Computed properties of Mg2ZrCu (P4/mmm)

The starting structure is a calculated one from the Alexandria database (agm003793665).

Our DFT code relaxed the cell in PBEsol, with our DFT code's soft PAW datasets, plane waves to 420 eV, Gaussian smearing of 0.1 eV. A copy was also relaxed with the machine-learned potential SevenNet-0.

Computing times, on virtual CPUs of a shared AMD EPYC server
Method | k-points | One run
PBEsol (our DFT code) | 13×13×5 | 24 s on 1 CPU
r2SCAN (our DFT code) | 13×13×5 | 34 s on 1 CPU
mBEEF (VASP) | 13×13×5 | not given
HSE06 (our DFT code) | 11×11×4 | 41 s on 4 CPUs
HSE12 (our DFT code) | 11×11×4 | 53 s on 4 CPUs
RPA@r2SCAN (VASP) | n/a | not given
SevenNet-0 | n/a | under 1 s on 1 CPU
One run is the wall time to compute the 4-atom cell from scratch, at fixed geometry with those k-points, plus any analysis of its bands, orbitals and charges, which differs between methods. The RPA's time for a cell covers about twenty starts of its program, on the primitive cell and several k-meshes, which count as one run.

The plasma energy is the unscreened one, from the bands' slopes on the Fermi surface, which was sampled on a fine grid of its own, and not on the k-mesh. It is not the plasmon's energy, which is shifted by transitions between bands. Among metals that have been measured, Drude fits to optical data mostly come within 10% of such values for simple and noble metals. They are up to about 40% lower for transition metals and their compounds, and lower still for strongly correlated ones. The mean over directions is a root mean square. The resistivity is only the part that phonons cause in a perfect, ordered crystal, by the Boltzmann equation with harmonic phonons and no thermal expansion. In tests, half of 74 compounds measured 1.1 to 2 times r2SCAN's value, or 1.2 to 2.1 times PBEsol's, in part from their defects. A quarter measured more, carbides often several times as much, and a few about a third less than was computed. The mean over directions is the inverse of the mean conductivity, and is near a polycrystal's value.

The crystal is tetragonal (P4/mmm). Its primitive cell in JSON:
{"lattice_angstrom": [[3.0015, 0.0, 0.0], [0.0, 3.0015, 0.0], [0.0, 0.0, 8.1152]], "species": ["Mg", "Mg", "Cu", "Zr"], "fractional": [[0.0, 0.0, 0.2938], [0.0, 0.0, 0.7062], [0.5, 0.5, 0.5], [0.5, 0.5, 0.0]]}

Formation energy (eV/atom): PBEsol gives 0.015, SevenNet-0 gives 0.023
Volume per atom (Å³): PBEsol gives 18.28, SevenNet-0 gives 18.15
Resistivity from phonons at 300 K (mean over directions), in μΩ cm: PBEsol gives 24.0
Drude plasma energy (mean over directions), in eV: PBEsol gives 5.47

It has no band gap in PBEsol, and the states at the Fermi level are mainly Zr d. It has none in HSE06 or HSE12 either.

At 0 K, PBEsol finds no imaginary vibration in a supercell of 128 atoms, though r2SCAN in our DFT code finds an imaginary vibration in a supercell of 128 atoms, which may only come from too few k-points. The RPA's numerical error is about 5 meV per atom in a crystal with a clear gap and 15 in one without, or at times three times that, so it doesn't resolve smaller differences. In RPA@r2SCAN (VASP), at the PBEsol geometry and so with some strain energy, this crystal's formation energy from the elements is 0.010 eV/atom.